Crystal record: As2GaAl2N5 (R3m)

As2GaAl2N5 was modelled from In2GaAl2N5 (R3m; itself made from InN by substitution) by replacing In by As.

How was it computed?
Structure relaxed by PBEsol in the program VASP. Relaxed separately: the machine-learned potential PET-OMAD-S.

Computing times, on virtual CPUs of a shared server
Method | k-points | One run
PBEsol (VASP) | 11×11×11 | 2.9 min on 6 CPUs
PET-OMAD-S | n/a | under 1 s on 1 CPU
One run is the wall time to compute the 10-atom cell from scratch, at fixed geometry with those k-points, plus any analysis of its bands, orbitals and charges, which differs between methods.

A machine-learned potential finds that this structure, once disturbed, distorts and gains at least 80 meV per atom. The density of states is a broadened average over interpolated bands, and can be 20% or more from the value at the Fermi level itself.

What does the calculation predict?
Property | PBEsol | PET-OMAD-S
Formation energy (eV/atom) | −0.285 | −0.265
Volume per atom (Å³) | 12.90 | 12.66
Density of states at E_F (states/eV per atom) | 0.36 | n/a

It has no band gap in PBEsol, and the states at the Fermi level are mainly N p. Local-orbital LDA in the program CP2K disagrees on the formation energy, giving −0.465 eV/atom.

What is known of its stability?
At 0 K, PET-OMAD-S finds it unstable, with imaginary vibration at the zone centre (down to 53i cm⁻¹).

Where are the atoms?
{"space_group": "R3m (No. 160, hexagonal axes)", "abc_angstrom": [3.126, 3.126, 45.746], "angles": [90, 90, 120], "sites": [["N", "3a", 0, 0, 0.9543], ["N", "3a", 0, 0, 0.5374], ["N", "3a", 0, 0, 0.1512], ["N", "3a", 0, 0, 0.761], ["N", "3a", 0, 0, 0.3391], ["Al", "3a", 0, 0, 0.9992], ["Al", "3a", 0, 0, 0.1954], ["Ga", "3a", 0, 0, 0.8062], ["As", "3a", 0, 0, 0.5999], ["As", "3a", 0, 0, 0.4064]]}